BaLuCuTe3 (Cmcm)

BaLuCuTe3 was modelled from BaYCuTe3 (Cmcm) by replacing Y by Lu.

We optimised the atoms and lattice with plane-wave r2SCAN in VASP, keeping the symmetry. We then ran the hybrid HSE06 (VASP) on the result. For comparison we relaxed it with PBEsol (GPAW) and the machine-learned potential PET-OMAD-S.

Computing times, on virtual CPUs of a shared AMD EPYC server
Method | k-points | One run
r2SCAN (VASP) | 6×6×2 | not given
PBEsol (GPAW) | 6×6×2 | 8.7 min on 8 CPUs
rSCAN (GPAW) | 6×6×2 | 83 min on 8 CPUs
B3PW91 (VASP) | 3×3×1 | not given
HSE06 (VASP) | 3×3×1 | not given
PET-OMAD-S | n/a | under 1 s on 1 CPU
One run is the wall time to compute the 12-atom cell from scratch, at fixed geometry with those k-points, plus any analysis of its bands, orbitals and charges, which differs between methods.

Spin-orbit coupling is left out of the properties listed below, though the crystal holds Te. Optical values are for the mean permittivity over polarisations, from direct transitions, broadened by 0.1 eV or more, and lack excitons, local fields and phonons. They have a k-mesh of their own (8×8×4), which can leave them a few per cent off. For HSE06 they come from the transitions of r2SCAN, all moved by the difference between the direct gaps, which can jump by a few tenths of an eV where that gap changes its k-point or its bands. The onset of absorption is not the band gap. In tests on known crystals, it was typically 23% too low in PBEsol and 8% too low in r2SCAN, but 9% too high with the hybrid HSE06. In tests on transparent crystals, the index at 589 nm was typically 11% too high in PBEsol and 6% too high in r2SCAN, and 3 or 4% off with the hybrid HSE06. In tests on known crystals, the index and extinction at 193 nm were typically 0.1 off, and at times 0.6. A method whose gap is too narrow can find absorption in a crystal that is really transparent at that wavelength.

The crystal is orthorhombic, Cmcm (No. 63), with a = 4.400 Å, b = 14.897 Å, c = 11.275 Å. Its sites are Cu 4c (0, 0.4670, 1/4); Lu 4a (0, 0, 0); Te 4c (0, 0.0689, 1/4), 8f (0, 0.3657, 0.0583); Ba 4c (0, 0.2495, 3/4). Ba has 6 Te at 3.49 to 3.53 Å; Lu has 6 Te at 3.00 to 3.05 Å; Cu has 4 Te at 2.64 to 2.67 Å.

At 0 K, PET-OMAD-S finds a vibration that is very soft or unstable.

Property | r2SCAN | HSE06 | PBEsol | PET-OMAD-S
Band gap (eV) | 0.80 | 1.23 | 0.33 | n/a
Formation energy (eV/atom) | −1.427 | n/a | −1.194 | −1.102
Volume per atom (Å³) | 30.79 | n/a | 29.26 | 29.47
Onset of strong absorption (10 per μm), in eV | 2.61 | 3.00 | 2.20 | n/a
Reflectance at 589 nm (%) | 29.2 | 26.7 | 36.9 | n/a
Refractive index at 589 nm | 3.35 | 3.14 | 4.06 | n/a
Extinction coefficient at 193 nm | 2.08 | 2.15 | 2.17 | n/a

In r2SCAN the gap is indirect; the valence edge is mainly Te p and Cu d. The hybrid B3PW91 in the program VASP disagrees on the band gap, giving 1.65 eV.